Relaxed structures: SnGe

Films of SnGe with (0001) faces were cut to different thicknesses. Hydrogen caps every broken bond. Indices refer to the conventional cell of the ordered crystal (R-3m). On the cubic axes of the simpler crystal in which Ge and Sn aren't told apart, (0001) is of the type {111}. The in-plane lattice was held at the bulk's, and all atoms relaxed.

SnGe (R-3m), relaxed in PBE (SIESTA):
{"group": "R-3m", "cell": {"a": 4.424, "c": 21.69}, "sites": [["Ge", "6c", 0, 0, 0.0582], ["Sn", "6c", 0, 0, 0.4333]]}

The (0001) surface of SnGe (R-3m), 7.1 Å film, hydrogen-capped, relaxed in PBE (SIESTA):
6
Lattice="4.4236 0 0 -2.2118 3.8309 0 0 0 20.7279" pbc="T T F"
H 0 2.554 6.502
Sn 0 2.554 8.26
Ge 2.212 1.277 9.114
Ge 2.212 1.277 11.614
Sn 0 0 12.468
H 0 0 14.226

The (0001) surface of SnGe (R-3m), 14.1 Å film, hydrogen-capped, relaxed in PBE (SIESTA):
10
Lattice="4.4236 0 0 -2.2118 3.8309 0 0 0 27.7863" pbc="T T F"
H 0 2.554 6.415
Sn 0 2.554 8.175
Ge 2.212 1.277 9.034
Ge 2.212 1.277 11.546
Sn 0 0 12.451
Sn 0 0 15.336
Ge 0 2.554 16.24
Ge 0 2.554 18.753
Sn 2.212 1.277 19.611
H 2.212 1.277 21.372

The (0001) surface of SnGe (R-3m), 21.2 Å film, hydrogen-capped, relaxed in PBE (SIESTA):
14
Lattice="4.4236 0 0 -2.2118 3.8309 0 0 0 34.8448" pbc="T T F"
H 0 2.554 6.334
Sn 0 2.554 8.094
Ge 2.212 1.277 8.951
Ge 2.212 1.277 11.465
Sn 0 0 12.368
Sn 0 0 15.256
Ge 0 2.554 16.16
Ge 0 2.554 18.684
Sn 2.212 1.277 19.589
Sn 2.212 1.277 22.477
Ge 0 0 23.38
Ge 0 0 25.893
Sn 0 2.554 26.751
H 0 2.554 28.511
